Relaxed structures: Ti4H5

Biaxial strain was applied to Ti4H5 in the (001) plane. Positive strain is tensile. The atoms and the rest of the lattice relaxed, so that the only stress is the imposed one.

Ti4H5 (P-42m), relaxed in PBE (Quantum ESPRESSO):
{"group": "P-42m", "cell": {"a": 4.241, "c": 4.554}, "sites": [["H", "1c", 0, 0, 0.5], ["H", "2e", 0, 0.5, 0], ["H", "2f", 0, 0.5, 0.5], ["Ti", "4n", 0.2565, 0.2565, 0.2462]]}

Ti4H5 (P-42m), -3% biaxial strain in the (001) plane, relaxed in PBE (Quantum ESPRESSO):
{"group": "P-42m", "cell": {"a": 4.113, "c": 4.711}, "sites": [["H", "1c", 0, 0, 0.5], ["H", "2e", 0, 0.5, 0], ["H", "2f", 0, 0.5, 0.5], ["Ti", "4n", 0.2549, 0.2549, 0.2469]]}

Ti4H5 (P-42m), -1.5% biaxial strain in the (001) plane, relaxed in PBE (Quantum ESPRESSO):
{"group": "P-42m", "cell": {"a": 4.177, "c": 4.635}, "sites": [["H", "1c", 0, 0, 0.5], ["H", "2e", 0, 0.5, 0], ["H", "2f", 0, 0.5, 0.5], ["Ti", "4n", 0.2557, 0.2557, 0.2466]]}

Ti4H5 (P-42m), +1.5% biaxial strain in the (001) plane, relaxed in PBE (Quantum ESPRESSO):
{"group": "P-42m", "cell": {"a": 4.304, "c": 4.472}, "sites": [["H", "1c", 0, 0, 0.5], ["H", "2e", 0, 0.5, 0], ["H", "2f", 0, 0.5, 0.5], ["Ti", "4n", 0.257, 0.257, 0.2464]]}

Ti4H5 (P-42m), +3% biaxial strain in the (001) plane, relaxed in PBE (Quantum ESPRESSO):
{"group": "P-42m", "cell": {"a": 4.368, "c": 4.388}, "sites": [["H", "1c", 0, 0, 0.5], ["H", "2e", 0, 0.5, 0], ["H", "2f", 0, 0.5, 0.5], ["Ti", "4n", 0.2576, 0.2576, 0.2469]]}

Ti4H5 (P-42m), +3% biaxial strain in the (001) plane, other dimensions held, relaxed in PBE (Quantum ESPRESSO):
{"group": "P-42m", "cell": {"a": 4.368, "c": 4.554}, "sites": [["H", "1c", 0, 0, 0.5], ["H", "2e", 0, 0.5, 0], ["H", "2f", 0, 0.5, 0.5], ["Ti", "4n", 0.2567, 0.2567, 0.2466]]}
